Computed properties of In3B4N4P3 (R3m)

This crystal was built from Al3B4N4P3 (R3m; itself made from BN by substitution) by replacing Al by In.

The geometry is from r2SCAN+rVV10 (VASP, 520 eV cutoff) under symmetry constraints. Values from rev-vdW-DF2 (VASP) follow a separate relaxation.

Computing times, on virtual CPUs of a shared Intel Xeon server
Method | k-points | One run
r2SCAN+rVV10 (VASP) | 13×13×13 | 9.8 min on 16 CPUs
rev-vdW-DF2 (VASP) | 13×13×13 | 3.7 min on 16 CPUs
MS-B86bl (VASP) | 13×13×13 | 6.6 min on 16 CPUs
One run is the wall time to compute the 14-atom cell from scratch, at fixed geometry with those k-points, plus any analysis of its bands, orbitals and charges, which differs between methods.

A machine-learned potential finds that this structure, once disturbed, distorts and gains at least 288 meV per atom. The formation energy's elemental references include orthorhombic P. The density of states is a broadened average over interpolated bands, and can be 20% or more from the value at the Fermi level itself.

{"space_group": "R3m (No. 160, hexagonal axes)", "abc_angstrom": [3.09, 3.09, 64.622], "angles": [90, 90, 120], "sites": [["B", "3a", 0, 0, 0.0107], ["B", "3a", 0, 0, 0.84], ["B", "3a", 0, 0, 0.1328], ["B", "3a", 0, 0, 0.719], ["N", "3a", 0, 0, 0.3369], ["N", "3a", 0, 0, 0.6204], ["N", "3a", 0, 0, 0.4587], ["N", "3a", 0, 0, 0.7427], ["In", "3a", 0, 0, 0.3028], ["In", "3a", 0, 0, 0.5871], ["In", "3a", 0, 0, 0.4252], ["P", "3a", 0, 0, 0.8701], ["P", "3a", 0, 0, 0.1629], ["P", "3a", 0, 0, 0.0408]]}

Formation energy (eV/atom): r2SCAN+rVV10 gives 0.053, rev-vdW-DF2 gives 0.106
Volume per atom (Å³): r2SCAN+rVV10 gives 12.73, rev-vdW-DF2 gives 12.83
Density of states within 0.4 eV of E_F (states/eV per atom): r2SCAN+rVV10 gives 0.12, rev-vdW-DF2 gives 0.15

It has no band gap in r2SCAN+rVV10, and the states at the Fermi level are mainly P p and N p.

In r2SCAN+rVV10 it is unstable against its elements.